Relaxed structures: Mg4Zn4S5Se3

In Mg4Zn4S5Se3, one Se atom in 9 (site 3 of 3) was replaced by P, As or Te. All runs used one cell of 48 atoms, in which the atoms and the lattice relaxed.

P substituting for Se (site 3 of 3) in Mg4Zn4S5Se3 (P3m1), 1 in 9, spin-polarized, relaxed in r2SCAN:
{"group": "P31m", "cell": {"a": 6.862, "c": 26.215}, "sites": [["Mg", "1a", 0, 0, 0.9987], ["Mg", "2b", "1/3", "2/3", 0.9991], ["Mg", "3c", 0, 0.3339, 0.8619], ["Mg", "3c", 0, 0.6667, 0.3789], ["Mg", "3c", 0, 0.677, 0.1378], ["P", "1a", 0, 0, 0.0941], ["S", "3c", 0, 0.3333, 0.3479], ["S", "3c", 0, 0.3334, 0.7145], ["S", "3c", 0, 0.6664, 0.2312], ["S", "3c", 0, 0.6667, 0.4725], ["S", "3c", 0, 0.667, 0.8308], ["Se", "1a", 0, 0, 0.5932], ["Se", "2b", "1/3", "2/3", 0.0981], ["Se", "2b", "1/3", "2/3", 0.5932], ["Se", "3c", 0, 0.3347, 0.9598], ["Zn", "1a", 0, 0, 0.4998], ["Zn", "2b", "1/3", "2/3", 0.4998], ["Zn", "3c", 0, 0.3329, 0.259], ["Zn", "3c", 0, 0.3334, 0.6256], ["Zn", "3c", 0, 0.6668, 0.7418]]}

P substituting for Se (site 3 of 3) in Mg4Zn4S5Se3 (P3m1), 1 in 9, spin-polarized, relaxed in PBEsol:
{"group": "P31m", "cell": {"a": 6.82, "c": 26.178}, "sites": [["Mg", "1a", 0, 0, 0.9995], ["Mg", "2b", "1/3", "2/3", 0.9994], ["Mg", "3c", 0, 0.3202, 0.1387], ["Mg", "3c", 0, 0.3333, 0.3794], ["Mg", "3c", 0, 0.6661, 0.8613], ["P", "1a", 0, 0, 0.0944], ["S", "3c", 0, 0.3329, 0.8294], ["S", "3c", 0, 0.3333, 0.4731], ["S", "3c", 0, 0.3338, 0.2322], ["S", "3c", 0, 0.6666, 0.7139], ["S", "3c", 0, 0.6667, 0.348], ["Se", "1a", 0, 0, 0.593], ["Se", "2b", "1/3", "2/3", 0.0983], ["Se", "2b", "1/3", "2/3", 0.593], ["Se", "3c", 0, 0.6657, 0.959], ["Zn", "1a", 0, 0, 0.4999], ["Zn", "2b", "1/3", "2/3", 0.4999], ["Zn", "3c", 0, 0.3332, 0.7409], ["Zn", "3c", 0, 0.6666, 0.6255], ["Zn", "3c", 0, 0.6673, 0.2595]]}

As substituting for Se (site 3 of 3) in Mg4Zn4S5Se3 (P3m1), 1 in 9, spin-polarized, relaxed in r2SCAN:
{"group": "P31m", "cell": {"a": 6.868, "c": 26.262}, "sites": [["As", "1a", 0, 0, 0.9072], ["Mg", "1a", 0, 0, 0.0049], ["Mg", "2b", "1/3", "2/3", 0.0008], ["Mg", "3c", 0, 0.3285, 0.8612], ["Mg", "3c", 0, 0.3334, 0.6206], ["Mg", "3c", 0, 0.6653, 0.1387], ["S", "3c", 0, 0.3323, 0.1698], ["S", "3c", 0, 0.3333, 0.5272], ["S", "3c", 0, 0.334, 0.7679], ["S", "3c", 0, 0.6665, 0.2858], ["S", "3c", 0, 0.6668, 0.6515], ["Se", "1a", 0, 0, 0.4068], ["Se", "2b", "1/3", "2/3", 0.4068], ["Se", "2b", "1/3", "2/3", 0.9017], ["Se", "3c", 0, 0.6623, 0.0411], ["Zn", "1a", 0, 0, 0.5], ["Zn", "2b", "1/3", "2/3", 0.5], ["Zn", "3c", 0, 0.3331, 0.2586], ["Zn", "3c", 0, 0.6666, 0.3745], ["Zn", "3c", 0, 0.6672, 0.7402]]}

As substituting for Se (site 3 of 3) in Mg4Zn4S5Se3 (P3m1), 1 in 9, spin-polarized, relaxed in PBEsol:
{"group": "P31m", "cell": {"a": 6.826, "c": 26.23}, "sites": [["As", "1a", 0, 0, 0.0926], ["Mg", "1a", 0, 0, 0.995], ["Mg", "2b", "1/3", "2/3", 0.9994], ["Mg", "3c", 0, 0.3348, 0.8604], ["Mg", "3c", 0, 0.6666, 0.3801], ["Mg", "3c", 0, 0.6741, 0.1399], ["S", "3c", 0, 0.3332, 0.3487], ["S", "3c", 0, 0.3335, 0.7136], ["S", "3c", 0, 0.6659, 0.2332], ["S", "3c", 0, 0.6667, 0.4735], ["S", "3c", 0, 0.6678, 0.8288], ["Se", "1a", 0, 0, 0.5931], ["Se", "2b", "1/3", "2/3", 0.0984], ["Se", "2b", "1/3", "2/3", 0.5931], ["Se", "3c", 0, 0.3382, 0.958], ["Zn", "1a", 0, 0, 0.5003], ["Zn", "2b", "1/3", "2/3", 0.5003], ["Zn", "3c", 0, 0.3327, 0.2604], ["Zn", "3c", 0, 0.3334, 0.6253], ["Zn", "3c", 0, 0.6669, 0.7404]]}

Te substituting for Se (site 3 of 3) in Mg4Zn4S5Se3 (P3m1), 1 in 9, relaxed in r2SCAN:
{"group": "P31m", "cell": {"a": 6.909, "c": 26.202}, "sites": [["Mg", "1a", 0, 0, 0.0085], ["Mg", "2b", "1/3", "2/3", 0.0008], ["Mg", "3c", 0, 0.3336, 0.6206], ["Mg", "3c", 0, 0.3512, 0.8606], ["Mg", "3c", 0, 0.6647, 0.1396], ["S", "3c", 0, 0.3319, 0.17], ["S", "3c", 0, 0.3334, 0.5269], ["S", "3c", 0, 0.3351, 0.7671], ["S", "3c", 0, 0.6664, 0.2858], ["S", "3c", 0, 0.6672, 0.6508], ["Se", "1a", 0, 0, 0.4066], ["Se", "2b", "1/3", "2/3", 0.4066], ["Se", "2b", "1/3", "2/3", 0.9023], ["Se", "3c", 0, 0.6604, 0.0415], ["Te", "1a", 0, 0, 0.9039], ["Zn", "1a", 0, 0, 0.5002], ["Zn", "2b", "1/3", "2/3", 0.5001], ["Zn", "3c", 0, 0.3329, 0.2591], ["Zn", "3c", 0, 0.6666, 0.3749], ["Zn", "3c", 0, 0.6671, 0.7397]]}

Te substituting for Se (site 3 of 3) in Mg4Zn4S5Se3 (P3m1), 1 in 9, relaxed in PBEsol:
{"group": "P31m", "cell": {"a": 6.871, "c": 26.147}, "sites": [["Mg", "1a", 0, 0, 0.009], ["Mg", "2b", "1/3", "2/3", 0.0005], ["Mg", "3c", 0, 0.3355, 0.1404], ["Mg", "3c", 0, 0.6495, 0.8596], ["Mg", "3c", 0, 0.6663, 0.62], ["S", "3c", 0, 0.3328, 0.6506], ["S", "3c", 0, 0.3336, 0.2864], ["S", "3c", 0, 0.6653, 0.766], ["S", "3c", 0, 0.6666, 0.5262], ["S", "3c", 0, 0.6683, 0.1712], ["Se", "1a", 0, 0, 0.4067], ["Se", "2b", "1/3", "2/3", 0.4067], ["Se", "2b", "1/3", "2/3", 0.9021], ["Se", "3c", 0, 0.3408, 0.0423], ["Te", "1a", 0, 0, 0.9043], ["Zn", "1a", 0, 0, 0.5], ["Zn", "2b", "1/3", "2/3", 0.4999], ["Zn", "3c", 0, 0.333, 0.7392], ["Zn", "3c", 0, 0.3334, 0.375], ["Zn", "3c", 0, 0.6671, 0.2599]]}
